Relaxed structures: HfFeCoGa

In HfFeCoGa, every Fe atom was replaced by Ru or Os. Each began in the structure of HfFeCoGa, and the atoms and the lattice relaxed within its symmetry.

HfFeCoGa (F-43m), relaxed in LDA (GPAW):
{"group": "F-43m", "cell": {"a": 5.884}, "sites": [["Co", "4d", 0.25, 0.25, 0.75], ["Fe", "4c", 0.25, 0.25, 0.25], ["Ga", "4b", 0, 0, 0.5], ["Hf", "4a", 0, 0, 0]]}

HfFeCoGa (F-43m), relaxed in mBEEF (VASP):
{"group": "F-43m", "cell": {"a": 5.925}, "sites": [["Co", "4d", 0.25, 0.25, 0.75], ["Fe", "4c", 0.25, 0.25, 0.25], ["Ga", "4b", 0, 0, 0.5], ["Hf", "4a", 0, 0, 0]]}

HfFeCoGa (F-43m), relaxed in revTPSS (VASP):
{"group": "F-43m", "cell": {"a": 5.923}, "sites": [["Co", "4d", 0.25, 0.25, 0.75], ["Fe", "4c", 0.25, 0.25, 0.25], ["Ga", "4b", 0, 0, 0.5], ["Hf", "4a", 0, 0, 0]]}

HfRuCoGa (F-43m), relaxed in r2SCAN (our DFT code):
{"group": "F-43m", "cell": {"a": 6.11}, "sites": [["Co", "4d", 0.25, 0.25, 0.75], ["Ga", "4b", 0, 0, 0.5], ["Hf", "4a", 0, 0, 0], ["Ru", "4c", 0.25, 0.25, 0.25]]}

HfRuCoGa (F-43m), relaxed in mBEEF (VASP):
{"group": "F-43m", "cell": {"a": 6.073}, "sites": [["Co", "4d", 0.25, 0.25, 0.75], ["Ga", "4b", 0, 0, 0.5], ["Hf", "4a", 0, 0, 0], ["Ru", "4c", 0.25, 0.25, 0.25]]}

HfRuCoGa (F-43m), relaxed in revTPSS (VASP):
{"group": "F-43m", "cell": {"a": 6.079}, "sites": [["Co", "4d", 0.25, 0.25, 0.75], ["Ga", "4b", 0, 0, 0.5], ["Hf", "4a", 0, 0, 0], ["Ru", "4c", 0.25, 0.25, 0.25]]}

HfOsCoGa (F-43m), relaxed in PBEsol (VASP):
{"group": "F-43m", "cell": {"a": 6.117}, "sites": [["Co", "4d", 0.25, 0.25, 0.75], ["Ga", "4b", 0, 0, 0.5], ["Hf", "4a", 0, 0, 0], ["Os", "4c", 0.25, 0.25, 0.25]]}

HfOsCoGa (F-43m), relaxed in LDA (GPAW):
{"group": "F-43m", "cell": {"a": 6.075}, "sites": [["Co", "4d", 0.25, 0.25, 0.75], ["Ga", "4b", 0, 0, 0.5], ["Hf", "4a", 0, 0, 0], ["Os", "4c", 0.25, 0.25, 0.25]]}

HfOsCoGa (F-43m), relaxed in mBEEF (VASP):
{"group": "F-43m", "cell": {"a": 6.099}, "sites": [["Co", "4d", 0.25, 0.25, 0.75], ["Ga", "4b", 0, 0, 0.5], ["Hf", "4a", 0, 0, 0], ["Os", "4c", 0.25, 0.25, 0.25]]}

HfOsCoGa (F-43m), relaxed in revTPSS (VASP):
{"group": "F-43m", "cell": {"a": 6.114}, "sites": [["Co", "4d", 0.25, 0.25, 0.75], ["Ga", "4b", 0, 0, 0.5], ["Hf", "4a", 0, 0, 0], ["Os", "4c", 0.25, 0.25, 0.25]]}

HfOsCoGa (F-43m), relaxed in HSE06 (our DFT code):
{"group": "F-43m", "cell": {"a": 6.148}, "sites": [["Co", "4d", 0.25, 0.25, 0.75], ["Ga", "4b", 0, 0, 0.5], ["Hf", "4a", 0, 0, 0], ["Os", "4c", 0.25, 0.25, 0.25]]}

HfOsCoGa (F-43m), held on the lattice of HfFeCoGa, spin-polarized, relaxed in r2SCAN (our DFT code):
{"group": "F-43m", "cell": {"a": 5.958}, "sites": [["Co", "4d", 0.25, 0.25, 0.75], ["Ga", "4b", 0, 0, 0.5], ["Hf", "4a", 0, 0, 0], ["Os", "4c", 0.25, 0.25, 0.25]]}

HfOsCoGa (F-43m), held on the lattice of HfFeCoGa, spin-polarized, relaxed in PBEsol (VASP):
{"group": "F-43m", "cell": {"a": 5.922}, "sites": [["Co", "4d", 0.25, 0.25, 0.75], ["Ga", "4b", 0, 0, 0.5], ["Hf", "4a", 0, 0, 0], ["Os", "4c", 0.25, 0.25, 0.25]]}

HfOsCoGa (F-43m), held on the lattice of HfFeCoGa, spin-polarized, relaxed in mBEEF (VASP):
{"group": "F-43m", "cell": {"a": 5.925}, "sites": [["Co", "4d", 0.25, 0.25, 0.75], ["Ga", "4b", 0, 0, 0.5], ["Hf", "4a", 0, 0, 0], ["Os", "4c", 0.25, 0.25, 0.25]]}

HfOsCoGa (F-43m), held on the lattice of HfFeCoGa, spin-polarized, relaxed in revTPSS (VASP):
{"group": "F-43m", "cell": {"a": 5.923}, "sites": [["Co", "4d", 0.25, 0.25, 0.75], ["Ga", "4b", 0, 0, 0.5], ["Hf", "4a", 0, 0, 0], ["Os", "4c", 0.25, 0.25, 0.25]]}

HfOsCoGa (F-43m), held on the lattice of HfFeCoGa, spin-polarized, relaxed in HSE06 (our DFT code):
{"group": "F-43m", "cell": {"a": 5.962}, "sites": [["Co", "4d", 0.25, 0.25, 0.75], ["Ga", "4b", 0, 0, 0.5], ["Hf", "4a", 0, 0, 0], ["Os", "4c", 0.25, 0.25, 0.25]]}
